Computed properties of Ru2Si3Ge (Pn-3m)

This crystal was modelled from CoSi2 (Fm-3m) by replacing 25% of the Si by Ge in an ordered pattern, then replacing Co by Ru.

Method
Structure relaxed by r2SCAN in the program VASP. Relaxed separately: PBEsol (VASP) and the machine-learned potential MACE-MPA-0.

Computing times, on virtual CPUs of a shared Intel Xeon server
Method | k-points | One run
r2SCAN (VASP) | 6×6×6 | not given
r2SCAN (GPAW) | 6×6×6 | 3.3 min on 4 CPUs
PBEsol (VASP) | 6×6×6 | not given
MS-PBEl (VASP) | 6×6×6 | not given
MACE-MPA-0 | n/a | under 1 s on 1 CPU
One run is the wall time to compute the 12-atom cell from scratch, at fixed geometry with those k-points, plus any analysis of its bands, orbitals and charges, which differs between methods.

A machine-learned potential finds that this structure, once disturbed, distorts and gains at least 67 meV per atom. The density of states is a broadened average over interpolated bands, and can be 20% or more from the value at the Fermi level itself.

Structure
The crystal is cubic (Pn-3m). Its primitive cell in extended XYZ format, in Å:
12
Lattice="0 -5.6987 0 -5.6987 0 0 0 0 -5.6987" pbc="T T T"
Ge -4.274 -4.274 -4.274
Ge -1.425 -1.425 -1.425
Si -1.425 -4.274 -1.425
Si -4.274 -1.425 -1.425
Si -1.425 -1.425 -4.274
Si -4.274 -1.425 -4.274
Si -1.425 -4.274 -4.274
Si -4.274 -4.274 -1.425
Ru 0 0 0
Ru -2.849 0 -2.849
Ru 0 -2.849 -2.849
Ru -2.849 -2.849 0

Properties
Property | Method and value
Formation energy (eV/atom) | r2SCAN gives −0.138, PBEsol gives −0.207, MACE-MPA-0 gives −0.188
Volume per atom (Å³) | r2SCAN gives 15.42, PBEsol gives 15.36, MACE-MPA-0 gives 15.77
Density of states within 0.4 eV of E_F (states/eV per atom) | r2SCAN gives 0.63, PBEsol gives 0.65

It has no band gap in r2SCAN, and the states at the Fermi level are mainly Ru d.

Stability
At 0 K, MACE-MPA-0 finds it unstable against strain.